Relaxed structures: Hf2CoNi2Si4

Hydrostatic pressure was applied to Hf2CoNi2Si4. The atoms and the lattice relaxed at each pressure.

Hf2CoNi2Si4 (Imm2), unstable to distortion according to a learned potential, relaxed in r2SCAN (VASP):
{"group": "Imm2", "cell": {"a": 3.825, "b": 6.441, "c": 11.144}, "sites": [["Co", "2a", 0, 0, 0.676], ["Hf", "4d", 0, 0.2515, 0.4943], ["Ni", "2a", 0, 0, 0.0643], ["Ni", "2a", 0, 0, 0.2926], ["Si", "4d", 0, 0.2912, 0.8138], ["Si", "4d", 0, 0.3051, 0.1755]]}

Hf2CoNi2Si4 (Imm2), at 3 GPa, relaxed in PBE (VASP):
{"group": "Imm2", "cell": {"a": 3.865, "b": 6.474, "c": 10.934}, "sites": [["Co", "2a", 0, 0, 0.6792], ["Hf", "4d", 0, 0.2528, 0.4939], ["Ni", "2a", 0, 0, 0.0607], ["Ni", "2a", 0, 0, 0.2909], ["Si", "4d", 0, 0.2934, 0.8153], ["Si", "4d", 0, 0.3066, 0.1755]]}

Hf2CoNi2Si4 (Imm2), at 3 GPa, relaxed in r2SCAN (VASP):
{"group": "Imm2", "cell": {"a": 3.82, "b": 6.405, "c": 10.98}, "sites": [["Co", "2a", 0, 0, 0.6772], ["Hf", "4d", 0, 0.2521, 0.4941], ["Ni", "2a", 0, 0, 0.0628], ["Ni", "2a", 0, 0, 0.2922], ["Si", "4d", 0, 0.2919, 0.814], ["Si", "4d", 0, 0.3059, 0.1759]]}

Hf2CoNi2Si4 (Imm2), at 6 GPa, relaxed in PBE (VASP):
{"group": "Imm2", "cell": {"a": 3.931, "b": 6.817, "c": 9.535}, "sites": [["Co", "2b", 0, 0.5, 0.27], ["Hf", "4d", 0, 0.2412, 0.5029], ["Ni", "2b", 0, 0.5, 0.731], ["Ni", "2b", 0, 0.5, 0.9907], ["Si", "4d", 0, 0.1804, 0.8179], ["Si", "4d", 0, 0.1833, 0.1834]]}

Hf2CoNi2Si4 (Imm2), at 6 GPa, relaxed in r2SCAN (VASP):
{"group": "Imm2", "cell": {"a": 3.889, "b": 6.732, "c": 9.571}, "sites": [["Co", "2a", 0, 0, 0.2723], ["Hf", "4d", 0, 0.2586, 0.5041], ["Ni", "2a", 0, 0, 0.73], ["Ni", "2a", 0, 0, 0.9857], ["Si", "4d", 0, 0.3163, 0.184], ["Si", "4d", 0, 0.3184, 0.8179]]}

Hf2CoNi2Si4 (Imm2), at 12 GPa, relaxed in PBE (VASP):
{"group": "Imm2", "cell": {"a": 3.904, "b": 6.753, "c": 9.362}, "sites": [["Co", "2a", 0, 0, 0.2687], ["Hf", "4d", 0, 0.2593, 0.5026], ["Ni", "2a", 0, 0, 0.7317], ["Ni", "2a", 0, 0, 0.9925], ["Si", "4d", 0, 0.3174, 0.1832], ["Si", "4d", 0, 0.3203, 0.8177]]}

Hf2CoNi2Si4 (Imm2), at 12 GPa, relaxed in r2SCAN (VASP):
{"group": "Imm2", "cell": {"a": 3.864, "b": 6.69, "c": 9.371}, "sites": [["Co", "2a", 0, 0, 0.2695], ["Hf", "4d", 0, 0.2593, 0.5033], ["Ni", "2a", 0, 0, 0.7314], ["Ni", "2a", 0, 0, 0.99], ["Si", "4d", 0, 0.3172, 0.184], ["Si", "4d", 0, 0.3196, 0.8173]]}
